Relaxed structures: C2Cl4N3P

Hydrostatic pressure was applied to C2Cl4N3P. The atoms and the lattice relaxed at each pressure.

C2Cl4N3P (Cmcm), at 0.5 GPa, relaxed in r2SCAN+D4 (our DFT code):
{"group": "Cmcm", "cell": {"a": 6.887, "b": 12.724, "c": 8.513}, "sites": [["C", "8f", 0, 0.2223, 0.6172], ["Cl", "8f", 0, 0.3005, 0.0502], ["Cl", "8g", 0.2275, 0.0443, 0.25], ["N", "4c", 0, 0.2776, 0.75], ["N", "8f", 0, 0.121, 0.5929], ["P", "4c", 0, 0.0498, 0.75]]}

C2Cl4N3P (Cmcm), at 0.5 GPa, relaxed in LDA (CP2K):
{"group": "Cmcm", "cell": {"a": 6.665, "b": 12.407, "c": 8.341}, "sites": [["C", "8f", 0, 0.2205, 0.6141], ["Cl", "8f", 0, 0.3008, 0.0554], ["Cl", "8g", 0.2349, 0.0531, 0.25], ["N", "4c", 0, 0.2765, 0.75], ["N", "8f", 0, 0.1166, 0.5904], ["P", "4c", 0, 0.0434, 0.75]]}

C2Cl4N3P (Cmcm), at 1 GPa, relaxed in r2SCAN+D4 (our DFT code):
{"group": "Cmcm", "cell": {"a": 6.786, "b": 12.662, "c": 8.431}, "sites": [["C", "8f", 0, 0.2222, 0.6159], ["Cl", "8f", 0, 0.3011, 0.0528], ["Cl", "8g", 0.2309, 0.0452, 0.25], ["N", "4c", 0, 0.2777, 0.75], ["N", "8f", 0, 0.1206, 0.5913], ["P", "4c", 0, 0.0491, 0.75]]}

C2Cl4N3P (Cmcm), at 1 GPa, relaxed in LDA (CP2K):
{"group": "Cmcm", "cell": {"a": 6.597, "b": 12.36, "c": 8.278}, "sites": [["C", "8f", 0, 0.2211, 0.6131], ["Cl", "8f", 0, 0.3019, 0.0573], ["Cl", "8g", 0.2373, 0.0532, 0.25], ["N", "4c", 0, 0.2771, 0.75], ["N", "8f", 0, 0.1169, 0.589], ["P", "4c", 0, 0.0435, 0.75]]}

C2Cl4N3P (Cmcm), at 1.5 GPa, relaxed in r2SCAN+D4 (our DFT code):
{"group": "Cmcm", "cell": {"a": 6.708, "b": 12.606, "c": 8.365}, "sites": [["C", "8f", 0, 0.2223, 0.6149], ["Cl", "8f", 0, 0.3017, 0.0548], ["Cl", "8g", 0.2335, 0.0459, 0.25], ["N", "4c", 0, 0.2779, 0.75], ["N", "8f", 0, 0.1203, 0.59], ["P", "4c", 0, 0.0486, 0.75]]}

C2Cl4N3P (Cmcm), at 1.5 GPa, relaxed in LDA (CP2K):
{"group": "Cmcm", "cell": {"a": 6.54, "b": 12.318, "c": 8.224}, "sites": [["C", "8f", 0, 0.2212, 0.6122], ["Cl", "8f", 0, 0.3026, 0.0588], ["Cl", "8g", 0.2393, 0.0536, 0.25], ["N", "4c", 0, 0.2773, 0.75], ["N", "8f", 0, 0.1168, 0.5879], ["P", "4c", 0, 0.0432, 0.75]]}
